Relaxed structures: Sc2GaAlO6

In Sc2GaAlO6, one Sc atom in 8 (site 1 of 2) was replaced by Hf or Pb. All runs used one cell of 40 atoms, in which the atoms and the lattice relaxed.

Hf substituting for Sc (site 1 of 2) in Sc2GaAlO6 (R3), 1 in 8, spin-polarized, relaxed in PBEsol (VASP):
{"group": "R3", "cell": {"a": 10.267, "c": 13.726}, "sites": [["Al", "3a", 0, 0, 0.85], ["Al", "9b", 0.167, 0.337, 0.1833], ["Ga", "3a", 0, 0, 0.642], ["Ga", "9b", 0.167, 0.3343, 0.9736], ["Hf", "3a", 0, 0, 0.1452], ["O", "9b", 0.0017, 0.8263, 0.5827], ["O", "9b", 0.0034, 0.3267, 0.583], ["O", "9b", 0.0036, 0.6416, 0.753], ["O", "9b", 0.0038, 0.1438, 0.7533], ["O", "9b", 0.0094, 0.8463, 0.2494], ["O", "9b", 0.0195, 0.1888, 0.0882], ["O", "9b", 0.1665, 0.4746, 0.086], ["O", "9b", 0.1685, 0.16, 0.9167], ["Sc", "3a", 0, 0, 0.3621], ["Sc", "9b", 0.0022, 0.5025, 0.355], ["Sc", "9b", 0.1665, 0.8309, 0.476]]}

Pb substituting for Sc (site 1 of 2) in Sc2GaAlO6 (R3), 1 in 8, spin-polarized, relaxed in PBEsol (VASP):
{"group": "R3", "cell": {"a": 10.315, "c": 13.751}, "sites": [["Al", "3a", 0, 0, 0.8513], ["Al", "9b", 0.1687, 0.8282, 0.1838], ["Ga", "3a", 0, 0, 0.6425], ["Ga", "9b", 0.1643, 0.3334, 0.9731], ["O", "9b", 0.001, 0.1417, 0.7544], ["O", "9b", 0.0019, 0.3229, 0.583], ["O", "9b", 0.0044, 0.6461, 0.7566], ["O", "9b", 0.0047, 0.8296, 0.584], ["O", "9b", 0.0092, 0.8364, 0.2523], ["O", "9b", 0.0249, 0.2173, 0.0844], ["O", "9b", 0.1681, 0.1581, 0.9196], ["O", "9b", 0.177, 0.4856, 0.0884], ["Pb", "3a", 0, 0, 0.1265], ["Sc", "3a", 0, 0, 0.3505], ["Sc", "9b", 0.0023, 0.4983, 0.1418], ["Sc", "9b", 0.0069, 0.5071, 0.3552]]}
